Relaxed structures: IrPd3

One point defect at a time was put into IrPd3: Ir-on-Pd antisite (site 1 of 2); O interstitial. The perfect cell has 32 atoms. Its lattice was held, and the atoms relaxed.

A neutral Ir-on-Pd antisite (site 1 of 2) in IrPd3 (I4/mmm), 32-atom cell, relaxed in r2SCAN:
{"group": "I4/mmm", "cell": {"a": 7.812, "c": 15.343}, "sites": [["Ir", "2b", 0, 0, 0.5], ["Ir", "4d", 0, 0.5, 0.25], ["Ir", "4e", 0, 0, 0.2479], ["Ir", "8h", 0.2438, 0.2438, 0.5], ["Pd", "2a", 0, 0, 0], ["Pd", "4c", 0, 0.5, 0], ["Pd", "8f", 0.25, 0.25, 0.25], ["Pd", "16n", 0, 0.249, 0.3742], ["Pd", "16n", 0, 0.2497, 0.1236]]}

A neutral Ir-on-Pd antisite (site 1 of 2) in IrPd3 (I4/mmm), 32-atom cell, relaxed in PBEsol:
{"group": "I4/mmm", "cell": {"a": 7.75, "c": 15.282}, "sites": [["Ir", "2b", 0, 0, 0.5], ["Ir", "4d", 0, 0.5, 0.25], ["Ir", "4e", 0, 0, 0.2483], ["Ir", "8h", 0.2447, 0.2447, 0.5], ["Pd", "2a", 0, 0, 0], ["Pd", "4c", 0, 0.5, 0], ["Pd", "8f", 0.25, 0.25, 0.25], ["Pd", "16n", 0, 0.2492, 0.3744], ["Pd", "16n", 0, 0.2497, 0.1238]]}

A neutral O interstitial in IrPd3 (I4/mmm), 32-atom cell, relaxed in r2SCAN:
33
Lattice="0 -7.8125 0 -7.8125 0 0 -3.9062 3.9062 -7.6717" pbc="T T T"
O -6.886 0.896 -6.808
Pd -5.838 -3.907 -5.754
Pd -7.796 -1.968 -5.761
Pd -9.75 -0.014 -5.761
Pd -3.877 1.944 -5.754
Pd -9.789 -3.878 -5.741
Pd -3.848 -2.007 -5.741
Pd -5.698 -0.151 -5.617
Pd -7.933 2.085 -5.617
Pd -7.774 0.008 -3.86
Ir -5.844 1.938 -3.863
Ir -1.978 -5.829 -3.802
Pd -7.822 -3.853 -3.813
Pd -3.899 -3.929 -3.811
Ir -9.734 -1.951 -3.825
Ir -5.799 -2.008 -3.802
Pd -3.823 -0.039 -3.813
Pd -3.907 -5.93 -1.966
Pd -5.9 -3.937 -1.966
Pd -7.742 -1.924 -1.968
Pd -1.894 0.04 -1.968
Pd -7.796 -5.854 -1.944
Pd -1.922 -3.892 -1.903
Pd -3.862 -1.952 -1.903
Pd -5.824 -0.013 -1.944
Ir -4.057 -4.087 -0.199
Pd -1.759 -1.789 -0.098
Ir -7.75 -7.78 -0.038
Ir -3.895 -7.808 0.001
Pd -5.874 -5.904 -0.021
Pd -1.931 -5.875 -0.008
Ir -7.778 -3.925 0.001
Pd -5.844 -1.962 -0.008

A neutral O interstitial in IrPd3 (I4/mmm), 32-atom cell, relaxed in PBEsol:
33
Lattice="0 -7.7504 0 -7.7504 0 0 -3.8752 3.8752 -7.6409" pbc="T T T"
O -6.826 0.894 -6.769
Pd -5.792 -3.877 -5.733
Pd -9.71 -3.847 -5.72
Pd -7.733 -1.952 -5.737
Pd -3.817 -1.989 -5.72
Pd -9.672 -0.012 -5.737
Pd -3.847 1.928 -5.733
Pd -5.65 -0.149 -5.595
Pd -7.869 2.07 -5.595
Ir -1.962 -5.786 -3.789
Pd -3.866 -3.896 -3.799
Pd -7.758 -3.825 -3.796
Ir -5.756 -1.992 -3.789
Ir -9.657 -1.937 -3.81
Pd -7.714 0.006 -3.844
Pd -3.795 -0.038 -3.796
Ir -5.798 1.922 -3.847
Pd -3.875 -5.879 -1.958
Pd -5.849 -3.905 -1.958
Pd -7.681 -1.911 -1.957
Pd -1.881 0.039 -1.957
Pd -7.734 -5.808 -1.937
Pd -1.91 -3.864 -1.895
Pd -3.834 -1.94 -1.895
Pd -5.778 -0.014 -1.937
Ir -4.023 -4.053 -0.192
Pd -1.75 -1.78 -0.103
Ir -7.688 -7.718 -0.036
Ir -3.863 -7.748 0
Pd -5.827 -5.857 -0.022
Pd -1.916 -5.826 -0.007
Ir -7.718 -3.892 0
Pd -5.796 -1.946 -0.007
